Tetragonal Cs2PbGeBr6 from first principles

Cs2PbGeBr6 was built from CsPbBr3 (Pm-3m) by relaxing it anew from a structure of space group I4/mcm, then replacing 50% of the Pb by Ge in an ordered pattern.

The geometry is from PBE (VASP, 500 eV cutoff) under symmetry constraints. Single-point runs followed with the hybrid HSE06@PBE (GPAW) and LDA (GPAW). Values from the machine-learned potential PET-OMAD-S follow a separate relaxation.

Computing times, on virtual CPUs of a shared server
Method | k-points | One run
PBE (VASP) | 4×4×4 | not given
LDA (GPAW) | 4×4×4 | 3 min on 2 CPUs
HSE06@PBE (GPAW) | 2×2×2 | 1.8 min on 2 CPUs
PET-OMAD-S | n/a | under 1 s on 1 CPU
One run is the wall time to compute the 10-atom cell from scratch, at fixed geometry with those k-points, plus any analysis of its bands, orbitals and charges, which differs between methods.

Spin-orbit coupling is left out of the properties listed below, though the crystal holds Pb. The formation energy's elemental references include the Br2 molecule.

Band gap (eV): PBE gives 1.34, HSE06@PBE gives 1.90, LDA gives 1.22
Formation energy (eV/atom): PBE gives −1.301, PET-OMAD-S gives −1.320
Volume per atom (Å³): PBE gives 38.78, PET-OMAD-S gives 35.99
Bulk modulus (GPa): PET-OMAD-S gives 22
Harmonic-mean electron mass (m_e): PBE gives 0.201
Harmonic-mean hole mass (m_e): PBE gives 0.16

In PBE the gap is direct in this ordered cell; the valence edge is mainly Br p; the conduction edge is mainly Ge p and Pb p. mBJ in the program VASP has no result, as it failed a test of convergence.

At 0 K, PET-OMAD-S finds a vibration that is very soft or unstable.

Tetragonal, I4/m (No. 87), with a = 8.149 Å, c = 11.680 Å
Br 4e (0, 0, 0.2412), 8h (0.278, 0.203, 0)
Cs 4d (0, 1/2, 1/4)
Ge 2a (0, 0, 0)
Pb 2b (0, 0, 1/2)

Ge has 6 Br at 2.81 to 2.82 Å; Pb has 6 Br at 3.02 Å.